Crystal record: Mn6Ni4Zn3 (I-43m)

The starting structure is that of Fe4Zn9 (I-43m), with the Zn on one of its sites replaced by Mn, and Fe replaced by Ni.

VASP relaxed the atoms and the lattice in PBE, with PBE PAW potentials (Mn_pv, Ni_pv, Zn), a 520 eV cutoff, Gaussian smearing of 0.1 eV and 4×4×4 k-points along the computed cell's own vectors. The spins are collinear and spin–orbit coupling is left out, so no moment has an orbital part. An atom's moment is the part within a sphere round it, so the atoms' moments needn't add up to the cell's. In a test, such moments on V to Ni lay typically 0.2 to 0.4 μB from measured ordered moments.

Computing times, on virtual CPUs of a shared Intel Xeon server
Method | k-points | Work | Runs | Total CPU time
PBE (VASP) | 4×4×4 | 1 cell of 26 atoms, relaxed | 2 | 91 min
A total includes any relaxation, mostly from another method's geometry, and further runs for band edges, spin states, other properties or references, whose cells and meshes can differ.

The PBE formation energy is against the pure elements, each relaxed by the same method, and has no fitted corrections. In a test on known compounds, such values lay typically 0.05 eV per atom from measured enthalpies, and over 0.18 in one case of ten.

The crystal is cubic (I-43m). Its 26-atom cell in POSCAR format:
Mn6Ni4Zn3
1.0
-4.4187 4.4187 4.4187
4.4187 -4.4187 4.4187
4.4187 4.4187 -4.4187
Mn Ni Zn
12 8 6
Direct
0.4067 0.6432 0.6432
0.5933 0.2365 0.2365
0 0.3568 0.7635
0.6432 0.6432 0.4067
0 0.7635 0.3568
0.2365 0.2365 0.5933
0.3568 0.7635 0
0.7635 0.3568 0
0.6432 0.4067 0.6432
0.7635 0 0.3568
0.3568 0 0.7635
0.2365 0.5933 0.2365
0.7981 0.7981 0.7981
0.2019 0 0
0 0.2019 0
0 0 0.2019
0.3269 0.3269 0.3269
0.6731 0 0
0 0.6731 0
0 0 0.6731
0.6449 0.6449 0
0.3551 0.3551 0
0.6449 0 0.6449
0.3551 0 0.3551
0 0.6449 0.6449
0 0.3551 0.3551

Spin moments in μB, in the same order of atoms:
PBE: 3.43 3.43 3.43 3.43 3.43 3.43 3.43 3.43 3.43 3.43 3.43 3.43 0.46 0.46 0.46 0.46 0.67 0.67 0.67 0.67 −0.06 −0.06 −0.06 −0.06 −0.06 −0.06

Net spin moment of the 26-atom cell: PBE gives 46.17 μB
Formation energy: PBE gives 0.077 eV/atom
Volume: PBE gives 13.27 Å³ per atom

In PBE the state given has parallel spins, and no gap or one of under 0.1 eV. Its spins started with sizes of 4 μB on Mn and 1.5 μB on Ni. The crystal was relaxed from a start with parallel spins. No other order was tried, so the true one is left open. The relaxation kept the symmetry of the atoms and their starting spins. Any distortions of under 0.02 Å were then averaged out.

As the formation energy is positive, the crystal is unstable against its elements in this method.